Crystal record: Mg2Nb3O8 (C2/m)

Mg2Nb3O8 was derived from Mg2V3O8 (C2/m) by replacing V by Nb.

Method
r2SCAN: meta-GGA DFT (VASP), gave the structure
HSE06: hybrid DFT (VASP), at the r2SCAN geometry
MACE-MPA-0: machine-learned potential, relaxed for itself

Computing times, on virtual CPUs of a shared Intel Xeon server
Method | k-points | One run
r2SCAN (VASP) | 6×6×7 | not given
r2SCAN (GPAW) | 6×6×7 | 12 min on 8 CPUs
HSE06 (VASP) | 6×6×6 | not given
MACE-MPA-0 | n/a | under 1 s on 1 CPU
PBEsol+DMFT (w2dynamics) | 8×6×6 | not given
One run is the wall time to compute the 13-atom cell from scratch, at fixed geometry with those k-points, plus any analysis of its bands, orbitals and charges, which differs between methods. HSE06 (VASP) takes its exact exchange from every second k-point along each axis. DMFT's k-points and times are for primitive cells, which can have fewer atoms, and one run covers its bands and all the iterations of its loop.

A machine-learned potential finds that this structure, once disturbed, distorts and gains at least 29 meV per atom. HSE06 tends to make a metal's bands too wide and its moments too large, so a GGA is often nearer to measurement. The density of states is a broadened average over interpolated bands, and can be 20% or more from the value at the Fermi level itself. A review of the runs doubts the band gap, density of states and formation energy from r2SCAN (VASP) and HSE06 (VASP), as a missing or small moment may come from starting with too little spin, or none.

Structure
data_Mg2Nb3O8
_symmetry_space_group_name_H-M 'C2/m'
_symmetry_Int_Tables_number 12
_cell_length_a 10.873
_cell_length_b 5.999
_cell_length_c 5.06
_cell_angle_alpha 90
_cell_angle_beta 112.32
_cell_angle_gamma 90
loop_
_atom_site_label
_atom_site_fract_x
_atom_site_fract_y
_atom_site_fract_z
O1 0.1076 0 0.4254
O2 0.3833 0 0.6021
O3 0.3795 0.2737 0.0878
Mg1 0.7299 0 0.1646
Nb1 0 0 0
Nb2 0 0.2851 0.5

Properties
Property | Method and value
Formation energy (eV/atom) | r2SCAN gives −2.805
Volume per atom (Å³) | r2SCAN gives 11.74, MACE-MPA-0 gives 12.03
Density of states within 0.4 eV of E_F (states/eV per atom) | r2SCAN gives 0.25, HSE06 gives 0.12

It has no band gap in r2SCAN, and the states at the Fermi level are mainly Nb d. It has none in HSE06 either. Dynamical mean-field theory (PBEsol+DMFT in w2dynamics; U = 3.1 eV and J = 0.48 eV on Nb d; a static U of 8 eV on O p) describes the paramagnet at 600 K. Such results depend on U and J, and some true Mott insulators stay metals. The paramagnet is a Fermi liquid. It has a mass enhancement of 1.3 and no large unscreened d moment.

Stability
At 0 K, MACE-MPA-0 finds it unstable against strain.